Relaxed structures from a DFT study of interstitial Ni in SnO2 (P42/mnm)

They can include metastable forms and reference structures, such as a clean host or a free molecule. Learned potentials proposed many of the starting structures, and made any amorphous part.

A periodic cell (NiO48Sn24, charge +2, atomic moments summing to 1.9 μB), relaxed in r2SCAN:
73
Lattice="9.5187 0 0 0 9.5187 0 0 0 9.6027" pbc="T T T"
O 1.579 1.324 0.13
O 3.183 8.191 0.129
O 8.597 0.948 1.586
O 3.975 1.052 1.589
Sn 7.128 2.393 1.588
Sn 2.445 2.632 1.59
O 5.642 3.796 1.589
O 0.913 3.905 1.588
O 3.847 5.613 1.588
O 8.636 5.722 1.589
Sn 2.315 6.884 1.59
Sn 7.151 7.124 1.588
O 0.784 8.465 1.588
O 5.682 8.569 1.586
Ni 2.38 9.517 1.589
O 1.57 1.33 3.05
O 3.188 8.188 3.05
Sn 9.415 0.011 3.213
O 6.275 1.438 3.205
O 8.031 3.323 3.181
O 3.299 3.352 3.246
Sn 4.809 4.76 3.214
Sn 9.469 4.757 3.214
O 1.461 6.165 3.246
O 6.247 6.194 3.182
O 8.005 8.079 3.205
Sn 4.863 9.506 3.213
O 3.862 0.913 4.764
O 8.633 0.987 4.804
Sn 2.388 2.336 4.791
Sn 7.138 2.41 4.807
O 0.893 3.75 4.761
O 5.658 3.833 4.816
O 8.62 5.684 4.816
O 3.866 5.767 4.761
Sn 7.141 7.107 4.807
Sn 2.372 7.181 4.791
O 5.645 8.529 4.803
O 0.899 8.604 4.763
Sn 4.765 0.005 6.389
O 1.498 1.398 6.389
O 6.237 1.434 6.389
O 3.27 3.314 6.391
O 8.062 3.326 6.389
Sn 0.051 4.727 6.39
Sn 4.709 4.79 6.39
O 1.489 6.203 6.39
O 6.216 6.191 6.389
O 3.263 8.119 6.39
O 8.042 8.082 6.389
Sn 9.513 9.512 6.389
O 3.862 0.913 8.014
O 8.631 0.985 7.974
Sn 2.388 2.334 7.989
Sn 7.138 2.41 7.971
O 0.897 3.751 8.02
O 5.659 3.833 7.963
O 8.619 5.684 7.963
O 3.864 5.766 8.02
Sn 7.14 7.107 7.971
Sn 2.372 7.183 7.989
O 5.648 8.532 7.974
O 0.897 8.603 8.014
O 3.301 3.35 9.535
O 1.459 6.167 9.535
Sn 9.417 0.01 9.564
O 6.273 1.439 9.573
O 8.032 3.323 9.597
Sn 4.81 4.76 9.565
Sn 9.468 4.757 9.565
O 6.247 6.194 9.597
O 8.005 8.078 9.573
Sn 4.862 9.507 9.564

A periodic cell (NiO48Sn24, charge +4), relaxed in r2SCAN:
73
Lattice="9.5187 0 0 0 9.5187 0 0 0 9.6027" pbc="T T T"
Sn 9.208 0.101 0
O 6.291 1.503 0.001
O 8.137 3.246 0.001
O 3.345 3.318 0.001
Sn 4.803 4.787 0
Sn 9.499 4.77 0
O 1.437 6.243 -0.001
O 6.165 6.311 0
O 7.996 8.066 0
Sn 5.1 9.452 0.001
O 3.594 0.748 1.321
O 1.198 8.81 1.317
Sn 2.407 2.543 1.636
Sn 7.144 2.47 1.632
O 0.945 3.909 1.607
O 5.729 3.913 1.599
O 8.575 5.647 1.597
O 3.838 5.651 1.607
Sn 2.375 7.015 1.635
Sn 7.159 7.089 1.632
O 8.561 0.941 1.667
O 5.742 8.616 1.67
O 6.091 1.502 3.145
O 8.213 8.054 3.145
Sn 0.042 0.083 3.227
O 1.495 1.505 3.168
O 3.418 3.264 3.21
O 8.075 3.266 3.241
Sn 4.812 4.803 3.225
Sn 9.489 4.756 3.225
O 1.363 6.296 3.21
O 6.228 6.291 3.241
O 3.29 8.05 3.168
Sn 4.737 9.477 3.227
O 3.786 0.867 4.802
O 8.553 0.916 4.804
Sn 7.067 2.344 4.803
Sn 2.411 2.405 4.801
O 0.98 3.877 4.801
O 5.719 3.875 4.8
O 3.802 5.679 4.802
O 8.582 5.682 4.802
Sn 2.372 7.154 4.801
Sn 7.235 7.215 4.802
O 5.748 8.643 4.802
O 0.997 8.692 4.801
Sn 0.046 0.081 6.378
O 1.494 1.508 6.435
O 3.421 3.262 6.393
O 8.073 3.268 6.363
Sn 4.813 4.802 6.378
Sn 9.489 4.755 6.379
O 1.365 6.293 6.392
O 6.228 6.29 6.362
O 3.289 8.05 6.434
Sn 4.737 9.478 6.379
O 6.089 1.505 6.459
O 8.212 8.055 6.459
O 8.563 0.943 7.936
O 5.745 8.619 7.934
Sn 2.408 2.544 7.968
Sn 7.143 2.468 7.972
O 0.946 3.908 7.996
O 5.73 3.913 8.005
O 3.837 5.647 7.995
O 8.575 5.648 8.006
Sn 2.376 7.012 7.966
Sn 7.158 7.088 7.972
O 3.594 0.749 8.279
O 1.193 8.809 8.277
Ni 2.397 0.02 9.601
O 1.382 1.538 9.602
O 3.406 8.02 9.601

A periodic cell (NiO48Sn24), relaxed in r2SCAN:
73
Lattice="9.5187 0 0 0 9.5187 0 0 0 9.6027" pbc="T T T"
Sn 9.343 0.012 0.034
O 6.283 1.488 0.006
O 1.376 1.558 0.009
O 3.334 3.31 0.006
O 8.095 3.303 0
Sn 4.778 4.767 0.002
O 6.204 6.222 0
O 3.741 0.847 1.517
Sn 7.154 2.428 1.621
Sn 2.401 2.463 1.632
O 0.941 3.873 1.608
O 5.7 3.855 1.601
O 3.822 5.657 1.606
O 8.594 5.676 1.603
Sn 2.352 7.077 1.629
Sn 7.141 7.109 1.621
O 0.886 8.567 1.608
O 5.728 8.602 1.606
O 8.565 0.941 1.652
Sn 0.017 0 3.227
Sn 4.745 0.004 3.184
O 1.461 1.472 3.186
O 6.181 1.482 3.183
O 3.346 3.303 3.223
O 8.08 3.307 3.218
Sn 4.779 4.771 3.213
Sn 9.51 4.766 3.218
O 1.446 6.205 3.234
O 6.214 6.223 3.216
O 3.31 8.048 3.179
O 8.083 8.057 3.202
O 3.812 0.911 4.79
O 8.604 0.917 4.819
Sn 2.376 2.374 4.801
Sn 7.141 2.361 4.798
O 0.935 3.833 4.799
O 5.713 3.84 4.795
O 3.844 5.691 4.804
O 8.585 5.685 4.808
Sn 2.406 7.151 4.802
Sn 7.158 7.164 4.805
O 0.969 8.614 4.814
O 5.696 8.608 4.784
Sn 0.036 0.003 6.419
Sn 4.765 0.006 6.377
O 1.471 1.477 6.424
O 6.218 1.466 6.4
O 3.333 3.323 6.369
O 8.084 3.302 6.388
Sn 0.001 4.754 6.39
Sn 4.789 4.759 6.385
O 1.432 6.224 6.38
O 6.218 6.219 6.386
O 8.119 8.041 6.421
O 3.32 8.054 6.418
O 8.57 0.922 7.996
O 3.9 0.966 7.993
Sn 2.429 2.45 7.973
Sn 7.157 2.416 7.982
O 5.704 3.848 8
O 0.959 3.869 7.997
O 3.839 5.651 7.995
O 8.597 5.669 8.002
Sn 2.38 7.06 7.97
Sn 7.144 7.098 7.983
O 5.734 8.585 7.954
O 1.047 8.683 8.09
Ni 2.39 0.003 9.597
Sn 0.002 4.759 9.601
O 1.446 6.216 9.597
O 3.403 7.966 9.592
O 8.02 8.034 9.598
Sn 4.954 9.516 9.569

A periodic cell (NiO48Sn24, atomic moments summing to 1.9 μB), relaxed in r2SCAN:
73
Lattice="9.5187 0 0 0 9.5187 0 0 0 9.6027" pbc="T T T"
Ni 2.381 -0.001 0.01
Sn 9.26 0.068 0.004
O 6.268 1.484 0.011
O 1.312 1.598 0.011
O 3.335 3.301 0.01
O 8.107 3.266 0.01
Sn 9.509 4.747 0.01
Sn 4.77 4.77 0.01
O 1.425 6.216 0.01
O 6.171 6.251 0.009
O 3.448 7.918 0.009
O 8.01 8.033 0.009
Sn 5.019 9.449 0.014
O 3.732 0.828 1.497
O 1.053 8.705 1.465
Sn 7.138 2.428 1.637
Sn 2.395 2.476 1.639
O 0.95 3.895 1.625
O 5.714 3.871 1.604
O 3.811 5.619 1.631
O 8.564 5.644 1.606
Sn 2.371 7.04 1.635
Sn 7.143 7.088 1.635
O 8.525 0.915 1.672
O 5.754 8.596 1.674
Sn 0.039 0.002 3.207
O 1.451 1.486 3.189
O 6.134 1.493 3.19
O 3.367 3.274 3.234
O 8.079 3.28 3.236
Sn 4.789 4.757 3.231
Sn 9.492 4.758 3.228
O 1.39 6.247 3.226
O 6.202 6.236 3.236
O 3.311 8.031 3.188
O 8.151 8.024 3.185
Sn 4.723 9.518 3.215
O 3.772 0.885 4.818
O 8.572 0.885 4.811
Sn 7.116 2.335 4.813
Sn 2.37 2.382 4.814
O 5.72 3.841 4.811
O 0.95 3.856 4.809
O 3.81 5.661 4.813
O 8.559 5.676 4.811
Sn 2.389 7.134 4.809
Sn 7.163 7.182 4.809
O 0.988 8.632 4.803
O 5.707 8.632 4.811
Sn 0.037 -0.001 6.406
O 1.45 1.486 6.435
O 6.127 1.493 6.437
O 3.37 3.27 6.396
O 8.076 3.281 6.387
Sn 4.787 4.758 6.394
Sn 9.489 4.76 6.391
O 1.392 6.243 6.389
O 6.2 6.237 6.386
O 3.308 8.031 6.433
O 8.144 8.024 6.432
Sn 4.72 9.515 6.415
O 8.525 0.921 7.948
O 5.753 8.602 7.95
Sn 7.135 2.429 7.987
Sn 2.389 2.477 7.987
O 0.948 3.898 7.991
O 5.714 3.873 8.017
O 3.809 5.621 7.997
O 8.565 5.646 8.019
Sn 2.365 7.04 7.984
Sn 7.141 7.089 7.986
O 1.027 8.689 8.125
O 3.707 0.812 8.156

A periodic cell (NiO48Sn24, charge +1, atomic moments summing to 1.1 μB), relaxed in r2SCAN:
73
Lattice="9.5187 0 0 0 9.5187 0 0 0 9.6027" pbc="T T T"
O 1.537 1.373 0.084
O 3.2 8.182 0.124
Ni 2.38 -0.001 1.588
O 8.6 0.951 1.59
O 3.973 1.058 1.588
Sn 7.131 2.391 1.588
Sn 2.438 2.628 1.577
O 5.651 3.796 1.588
O 0.897 3.891 1.586
O 3.862 5.626 1.591
O 8.627 5.721 1.587
Sn 2.321 6.888 1.6
Sn 7.148 7.126 1.589
O 0.786 8.459 1.588
O 5.678 8.566 1.587
O 1.561 1.334 3.053
O 3.221 8.144 3.092
Sn 9.42 0.005 3.214
O 6.274 1.431 3.203
O 8.03 3.326 3.183
O 3.295 3.36 3.237
Sn 4.807 4.757 3.215
Sn 9.47 4.756 3.211
O 1.458 6.151 3.25
O 6.247 6.189 3.185
O 8.001 8.081 3.205
Sn 4.856 9.501 3.217
O 3.864 0.926 4.767
O 8.627 0.983 4.804
Sn 2.384 2.343 4.782
Sn 7.139 2.403 4.806
O 0.89 3.753 4.762
O 5.662 3.818 4.811
O 8.616 5.693 4.812
O 3.869 5.75 4.773
Sn 7.137 7.109 4.809
Sn 2.381 7.169 4.798
O 5.656 8.536 4.812
O 0.896 8.589 4.764
Sn 4.762 0.01 6.393
O 1.494 1.398 6.38
O 6.235 1.433 6.39
O 3.27 3.32 6.386
O 8.056 3.335 6.387
Sn 0.039 4.737 6.387
Sn 4.721 4.78 6.392
O 1.49 6.197 6.395
O 6.222 6.182 6.392
O 3.266 8.119 6.401
O 8.044 8.084 6.389
Sn 9.517 9.507 6.387
O 3.864 0.928 8.015
O 8.622 0.981 7.967
Sn 2.379 2.348 7.983
Sn 7.141 2.408 7.97
O 0.891 3.767 8.005
O 5.662 3.823 7.967
O 8.617 5.699 7.968
O 3.869 5.764 8.017
Sn 7.14 7.114 7.973
Sn 2.376 7.174 7.999
O 5.652 8.534 7.975
O 0.895 8.591 8.013
O 3.302 3.366 9.53
O 1.465 6.157 9.542
Sn 9.422 0.016 9.562
O 6.277 1.436 9.574
O 8.032 3.328 9.593
Sn 4.809 4.761 9.568
Sn 9.472 4.76 9.564
O 6.249 6.191 9.595
O 8.004 8.086 9.576
Sn 4.858 9.512 9.565

A periodic cell (NiO48Sn24, charge +3, atomic moments summing to 1 μB), relaxed in r2SCAN:
73
Lattice="9.5187 0 0 0 9.5187 0 0 0 9.6027" pbc="T T T"
Ni 2.393 0.02 0
Sn 9.236 0.075 0
O 1.395 1.537 0
O 6.296 1.51 0
O 3.346 3.316 0
O 8.133 3.262 0
Sn 4.794 4.79 0
Sn 9.509 4.769 0
O 1.44 6.241 0
O 6.17 6.296 0
O 3.39 8.021 0.001
O 8.006 8.05 0
Sn 5.068 9.483 0.001
O 3.674 0.793 1.41
O 1.113 8.767 1.406
Sn 2.419 2.524 1.638
Sn 7.152 2.462 1.63
O 0.954 3.905 1.608
O 5.727 3.908 1.597
O 3.83 5.654 1.609
O 8.575 5.651 1.597
Sn 2.365 7.034 1.638
Sn 7.151 7.097 1.63
O 8.559 0.938 1.657
O 5.742 8.618 1.657
Sn 0.057 0.048 3.207
O 1.484 1.51 3.171
O 6.116 1.509 3.157
O 3.405 3.278 3.218
O 8.084 3.274 3.236
Sn 4.81 4.796 3.224
Sn 9.493 4.763 3.223
O 1.377 6.282 3.218
O 6.219 6.285 3.236
O 3.299 8.048 3.172
O 8.187 8.049 3.157
Sn 4.725 9.511 3.207
O 3.781 0.883 4.802
O 8.578 0.902 4.802
Sn 7.096 2.337 4.802
Sn 2.396 2.405 4.802
O 0.973 3.882 4.801
O 5.73 3.871 4.801
O 3.811 5.676 4.802
O 8.572 5.686 4.802
Sn 2.388 7.153 4.801
Sn 7.206 7.221 4.801
O 1.002 8.675 4.801
O 5.725 8.656 4.801
Sn 0.058 0.047 6.396
O 1.484 1.511 6.432
O 6.115 1.509 6.447
O 3.407 3.276 6.385
O 8.083 3.274 6.367
Sn 4.81 4.795 6.38
Sn 9.493 4.762 6.38
O 1.379 6.28 6.385
O 6.219 6.285 6.367
O 3.3 8.048 6.432
O 8.187 8.049 6.446
Sn 4.726 9.51 6.396
O 8.56 0.94 7.946
O 5.742 8.619 7.946
Sn 2.42 2.524 7.965
Sn 7.152 2.462 7.973
O 0.953 3.904 7.995
O 5.728 3.908 8.006
O 3.83 5.653 7.995
O 8.575 5.651 8.006
Sn 2.365 7.034 7.965
Sn 7.151 7.096 7.973
O 3.671 0.791 8.197
O 1.109 8.765 8.193

A periodic cell (NiO96Sn48, charge +2, atomic moments summing to 1.9 μB), relaxed in r2SCAN:
145
Lattice="-9.5187 -9.5187 0 9.5187 -9.5187 0 0 -9.5187 9.6027" pbc="T T T"
O -1.457 -15.734 0.001
O -3.302 -12.822 0.001
O 3.306 -10.981 0.005
Sn -0.001 -9.513 0.004
Sn 4.76 -9.525 0.004
O 1.454 -8.057 0.005
O -1.468 -6.208 0.002
O -3.291 -3.311 0.003
O -6.323 -10.851 0.137
O -7.954 -8.187 0.138
O -0.926 -18.106 1.601
Sn -2.391 -16.652 1.601
Sn 2.438 -16.402 1.601
O -3.826 -15.203 1.601
O 0.884 -15.172 1.601
O -5.643 -13.385 1.601
O -0.933 -13.353 1.601
O 3.813 -13.39 1.601
Sn -7.197 -12.154 1.601
Sn -2.368 -11.905 1.601
Sn 2.372 -11.9 1.6
Sn 7.134 -11.907 1.601
O -8.727 -10.578 1.601
O -3.833 -10.451 1.601
O 5.687 -10.45 1.601
O 0.914 -10.449 1.601
Ni -7.139 -9.519 1.599
O -0.928 -8.587 1.601
O 3.845 -8.589 1.601
O -5.551 -8.46 1.601
Sn -2.375 -7.131 1.601
Sn 2.386 -7.138 1.601
O -3.86 -5.701 1.601
O 0.946 -5.647 1.601
O -0.899 -3.818 1.601
O 1.564 -17.705 3.065
O -6.323 -10.852 3.064
O -1.49 -20.498 3.213
Sn -0.1 -19.035 3.229
O -3.291 -17.591 3.205
O -6.211 -15.724 3.202
O -1.457 -15.734 3.2
Sn -4.734 -14.299 3.213
Sn -0.026 -14.258 3.214
Sn 4.784 -14.255 3.215
O -3.302 -12.822 3.2
O 1.451 -12.833 3.202
O 6.227 -12.829 3.199
O -1.468 -10.965 3.205
O 3.306 -10.981 3.196
Sn -4.66 -9.521 3.228
Sn -0.001 -9.513 3.197
Sn 4.76 -9.525 3.197
O -3.269 -8.058 3.213
O 1.453 -8.057 3.196
O -1.468 -6.208 3.199
Sn -0.024 -4.783 3.215
O 3.304 -15.695 3.256
O -8.063 -12.862 3.256
O -0.922 -22.876 4.81
Sn 2.374 -21.382 4.808
O 0.91 -19.946 4.783
O -0.91 -18.08 4.819
O 3.849 -18.13 4.783
Sn 2.385 -16.693 4.808
Sn -2.39 -16.646 4.805
Sn 7.149 -16.64 4.817
O 0.916 -15.252 4.774
O -3.844 -15.2 4.817
O 5.682 -15.199 4.81
O -0.916 -13.356 4.817
O -5.675 -13.305 4.774
O 3.84 -13.333 4.805
Sn -2.369 -11.91 4.805
Sn 2.376 -11.893 4.796
Sn 7.129 -11.916 4.817
O -3.849 -10.476 4.819
O 5.681 -10.453 4.8
O 0.921 -10.446 4.794
O -0.922 -8.585 4.8
O 3.838 -8.592 4.794
Sn 2.383 -7.145 4.796
O 0.919 -5.704 4.805
Sn 0.021 -23.81 6.402
O 1.463 -22.342 6.401
O -1.458 -20.49 6.4
O 3.29 -20.47 6.396
Sn -4.758 -19.033 6.384
Sn -0.001 -19.042 6.419
Sn 4.761 -19.033 6.419
O -3.301 -17.585 6.404
O 1.469 -17.605 6.396
O 6.217 -17.585 6.4
O -6.222 -15.733 6.403
O -1.45 -15.727 6.392
O 3.297 -15.734 6.401
O 8.068 -15.727 6.412
Sn -4.78 -14.265 6.402
Sn 0.021 -14.291 6.401
Sn 4.739 -14.265 6.402
O -3.309 -12.829 6.392
O 1.463 -12.822 6.403
O 6.21 -12.829 6.412
O -1.458 -10.971 6.404
O 3.29 -10.951 6.408
Sn -0.001 -9.523 6.385
O 1.469 -8.086 6.408
O 0.915 -24.771 8.03
O -0.916 -22.876 7.987
O 3.84 -22.853 7.999
Sn -2.369 -21.429 7.999
Sn 2.377 -21.412 8.008
O -3.85 -19.996 7.985
O 0.922 -19.965 8.01
O 5.681 -19.972 8.004
O -5.669 -18.129 8.021
O -0.921 -18.103 8.004
O 3.838 -18.111 8.01
O 8.608 -18.08 7.985
Sn -7.133 -16.693 7.996
Sn 2.383 -16.663 8.008
Sn -2.369 -16.64 7.987
Sn 7.128 -16.646 8
O -3.837 -15.199 7.994
O 0.919 -15.223 7.999
O 5.675 -15.2 7.986
O -0.922 -13.357 7.994
O 3.844 -13.304 8.03
Sn -2.39 -11.916 7.987
Sn 2.374 -11.863 7.996
O 0.91 -10.427 8.022
O -6.215 -15.695 9.549
O 1.455 -12.861 9.548
Sn -0.026 -23.777 9.59
O 1.452 -22.352 9.601
O -1.468 -20.484 9.599
O 8.029 -20.499 9.591
Sn -4.659 -19.04 9.575
Sn 9.418 -19.035 9.576
O -3.269 -17.576 9.591
O 6.227 -17.591 9.599
O 3.308 -15.724 9.601
Sn -4.735 -14.255 9.589
Sn -0.024 -14.301 9.589
Sn 4.785 -14.299 9.59

A periodic cell (NiO96Sn48, charge +4), relaxed in r2SCAN:
145
Lattice="-9.5187 -9.5187 0 9.5187 -9.5187 0 0 -9.5187 9.6027" pbc="T T T"
O -1.413 -15.789 0
Sn -4.736 -14.297 0
Sn -0.023 -14.261 0
Sn 4.761 -14.254 0
O -3.348 -12.767 0
O 1.436 -12.827 0
O 6.206 -12.819 0
O -6.118 -11.026 -0.001
O 3.32 -10.997 0
O -1.536 -10.925 0
Sn -4.434 -9.591 0
Sn -0.014 -9.498 0
Sn 4.772 -9.538 0
Sn 9.194 -9.447 0
O 6.292 -8.11 0
O -3.318 -7.982 0
O 1.438 -8.04 0
O -6.219 -6.217 -0.001
O -1.448 -6.218 0
O 3.323 -6.212 0
Sn -0.003 -4.784 0
O 1.458 -3.302 0
O -1.443 -1.536 0
O -8.326 -10.258 1.319
O -5.954 -8.78 1.317
Sn -2.408 -16.626 1.618
Sn 2.379 -16.52 1.643
O -3.814 -15.173 1.602
O 0.9 -15.181 1.602
O -5.661 -13.376 1.602
O -0.946 -13.383 1.602
O 3.804 -13.382 1.608
Sn -7.138 -12.037 1.644
Sn -2.352 -11.931 1.619
Sn 2.366 -11.897 1.59
Sn 7.122 -11.94 1.614
O 0.909 -10.441 1.584
O 5.72 -10.445 1.6
O -0.962 -8.593 1.6
O 3.848 -8.598 1.584
Sn -2.365 -7.097 1.614
Sn 2.393 -7.141 1.591
O -3.836 -5.665 1.597
O 0.954 -5.656 1.608
O -0.924 -3.853 1.598
O -0.939 -18.109 1.672
O -3.82 -10.445 1.673
O -1.352 -20.506 3.149
O -3.411 -8.047 3.149
O -3.329 -17.573 3.203
O 1.478 -17.567 3.179
O -1.452 -15.753 3.218
O 3.374 -15.783 3.219
O -6.187 -15.743 3.193
Sn -4.739 -14.282 3.221
Sn -0.022 -14.275 3.221
Sn 4.771 -14.252 3.204
O -8.133 -12.774 3.22
O -3.308 -12.804 3.218
O 1.427 -12.813 3.193
O 6.223 -12.803 3.22
O -6.238 -10.99 3.179
O -1.432 -10.983 3.203
O 3.307 -10.984 3.188
Sn 0.003 -9.51 3.175
Sn 4.755 -9.528 3.175
O 1.451 -8.054 3.188
O -1.465 -6.234 3.22
Sn -0.013 -4.785 3.204
Sn 0.01 -18.978 3.261
Sn -4.77 -9.578 3.261
Sn -2.34 -21.4 4.793
Sn 2.37 -21.416 4.83
O -3.805 -19.957 4.77
O 0.952 -19.922 4.8
O 3.806 -18.153 4.8
O -0.956 -18.117 4.834
Sn -2.421 -16.674 4.81
Sn 2.388 -16.659 4.83
Sn 7.098 -16.674 4.792
O -8.573 -15.195 4.804
O -3.828 -15.191 4.816
O 0.946 -15.196 4.798
O 5.691 -15.192 4.787
O -5.706 -13.36 4.798
O -0.933 -13.365 4.816
O 3.812 -13.361 4.804
O 8.586 -13.364 4.787
Sn -2.339 -11.882 4.811
Sn 2.37 -11.898 4.772
O -3.806 -10.44 4.834
O 0.952 -10.404 4.803
O -0.955 -8.598 4.769
O 3.805 -8.635 4.803
Sn 2.388 -7.14 4.772
Sn -4.773 -19.096 6.343
Sn 0.01 -9.46 6.342
Sn -0.022 -23.793 6.381
O 1.426 -22.331 6.41
O -1.431 -20.502 6.4
O 3.307 -20.502 6.415
Sn 0.003 -19.029 6.428
Sn 4.755 -19.047 6.428
O 1.451 -17.573 6.414
O 6.19 -17.573 6.4
O -6.145 -15.782 6.382
O -1.465 -15.753 6.383
O 8.067 -15.753 6.385
O 3.331 -15.744 6.41
Sn -4.747 -14.252 6.399
Sn -0.013 -14.304 6.399
Sn 4.78 -14.282 6.381
O -3.295 -12.804 6.383
O 1.385 -12.775 6.383
O 6.211 -12.804 6.385
O 3.28 -10.991 6.423
O 1.478 -8.047 6.423
O -3.41 -17.568 6.454
O -1.35 -10.99 6.454
O -3.821 -19.966 7.93
O 8.578 -18.112 7.93
O 0.901 -24.699 8
O -0.946 -22.902 8.001
O 3.804 -22.901 7.995
Sn -2.353 -21.45 7.984
Sn 2.365 -21.416 8.012
O 0.909 -19.959 8.02
O 5.721 -19.963 8.003
O -0.962 -18.111 8.003
O 3.848 -18.116 8.019
Sn 2.392 -16.66 8.012
Sn -2.364 -16.616 7.989
Sn 7.111 -16.626 7.984
Sn -7.14 -16.519 7.958
O -3.836 -15.184 8.005
O 0.954 -15.175 7.995
O 5.705 -15.173 8.001
O -0.924 -13.372 8.005
O 3.858 -13.377 8.001
Sn 2.38 -12.038 7.959
Sn -2.395 -11.94 7.989
O -5.95 -18.298 8.28
O 1.193 -10.259 8.283
O 1.359 -27.05 9.602
Ni -7.139 -19.038 9.601

A periodic cell (NiO96Sn48, charge +3, atomic moments summing to 1 μB), relaxed in r2SCAN:
145
Lattice="-9.5187 -9.5187 0 9.5187 -9.5187 0 0 -9.5187 9.6027" pbc="T T T"
O 1.376 -17.53 0
O -1.422 -15.779 -0.001
Sn -4.745 -14.284 0
Sn -0.014 -14.271 0
Sn 4.764 -14.26 0
O -3.338 -12.776 0.001
O 1.444 -12.829 0
O 6.206 -12.826 0
O -6.136 -11.025 0
O 3.318 -10.992 0
O -1.51 -10.944 0
Sn -4.464 -9.565 0.002
Ni -7.139 -9.518 0
Sn -0.01 -9.505 0.001
Sn 4.769 -9.531 -0.001
O 6.269 -8.092 0
O -3.284 -7.996 0
O 1.442 -8.045 0
O -6.21 -6.217 0
O -1.446 -6.21 0
O 3.316 -6.208 0
Sn -0.005 -4.776 0
O 1.451 -3.301 0
O -1.476 -1.521 0
O -8.416 -10.301 1.405
O -5.856 -8.732 1.411
Sn -2.405 -16.627 1.615
Sn 2.4 -16.537 1.643
O -3.822 -15.175 1.599
O 0.913 -15.186 1.602
O -5.674 -13.372 1.603
O -0.936 -13.379 1.6
O 3.817 -13.373 1.606
Sn -7.156 -12.018 1.642
Sn -2.354 -11.928 1.616
Sn 2.371 -11.896 1.594
Sn 7.118 -11.935 1.614
O 0.915 -10.442 1.59
O 5.708 -10.445 1.604
O -0.948 -8.59 1.604
O 3.844 -8.596 1.589
Sn -2.358 -7.1 1.615
Sn 2.388 -7.14 1.594
O -3.836 -5.674 1.601
O 0.946 -5.66 1.608
O -0.929 -3.849 1.6
O -0.95 -18.109 1.656
O -3.81 -10.447 1.658
O -1.376 -20.507 3.16
Sn 0.035 -19.011 3.22
O -3.33 -17.572 3.202
O 1.482 -17.565 3.179
O 3.356 -15.756 3.229
O -6.194 -15.738 3.193
O -1.455 -15.745 3.213
Sn -4.741 -14.281 3.218
Sn -0.018 -14.275 3.217
Sn 4.774 -14.259 3.206
O -8.125 -12.787 3.226
O -3.305 -12.81 3.213
O 1.438 -12.821 3.193
O 6.22 -12.807 3.222
O -6.238 -10.993 3.179
O -1.432 -10.981 3.202
O 3.308 -10.98 3.19
Sn -4.794 -9.543 3.22
Sn 0.005 -9.513 3.188
Sn 4.754 -9.524 3.187
O 1.451 -8.056 3.191
O -3.38 -8.049 3.161
O -1.459 -6.229 3.223
Sn -0.014 -4.776 3.207
Sn -2.354 -21.393 4.798
Sn 2.377 -21.418 4.828
O -3.822 -19.95 4.795
O 0.955 -19.931 4.796
O -0.937 -18.124 4.808
O 3.809 -18.137 4.796
Sn -2.406 -16.681 4.804
Sn 2.381 -16.657 4.828
O -8.579 -15.196 4.804
O -3.824 -15.197 4.81
O 0.933 -15.203 4.798
O 5.693 -15.199 4.793
O -5.699 -13.359 4.799
O -0.933 -13.356 4.81
O 3.826 -13.353 4.804
O 8.583 -13.358 4.793
Sn -2.353 -11.874 4.804
Sn 2.378 -11.898 4.774
O -3.824 -10.432 4.808
O 0.95 -10.418 4.807
O -0.936 -8.604 4.794
O 3.804 -8.625 4.807
Sn -2.406 -7.162 4.798
Sn 2.382 -7.137 4.775
Sn -0.019 -23.793 6.385
O 1.435 -22.336 6.41
O -1.43 -20.502 6.401
O 3.309 -20.5 6.412
Sn -4.794 -19.062 6.383
Sn 0.005 -19.032 6.415
Sn 4.754 -19.043 6.415
O -3.383 -17.566 6.443
O 1.451 -17.575 6.412
O 6.191 -17.574 6.401
O -6.153 -15.768 6.377
O -1.46 -15.748 6.381
O 3.321 -15.734 6.409
O 8.064 -15.745 6.389
Sn -4.745 -14.26 6.396
Sn -0.014 -14.296 6.396
Sn 4.777 -14.28 6.385
O -3.3 -12.807 6.38
O 1.404 -12.799 6.374
O 6.215 -12.81 6.39
O -1.379 -10.988 6.441
O 3.277 -10.99 6.423
Sn 0.034 -9.493 6.382
O 1.479 -8.044 6.423
O -3.81 -19.964 7.946
O 8.569 -18.108 7.945
O 0.914 -24.702 7.999
O -0.937 -22.898 8.004
O 3.813 -22.896 7.995
Sn -2.354 -21.447 7.987
Sn 2.371 -21.415 8.009
O 0.915 -19.96 8.014
O 5.707 -19.965 7.999
O -0.949 -18.11 7.998
O 3.844 -18.113 8.013
Sn 2.388 -16.659 8.009
Sn -2.358 -16.619 7.989
Sn 7.113 -16.626 7.986
Sn -7.121 -16.537 7.96
O -3.83 -15.187 8.003
O 0.942 -15.182 7.996
O 5.696 -15.176 8.003
O -0.923 -13.363 8.002
O 3.846 -13.369 8.001
Sn 2.359 -12.018 7.96
Sn -2.401 -11.936 7.987
O -5.863 -18.255 8.198
O 1.096 -10.305 8.192
Sn 9.222 -18.989 9.601
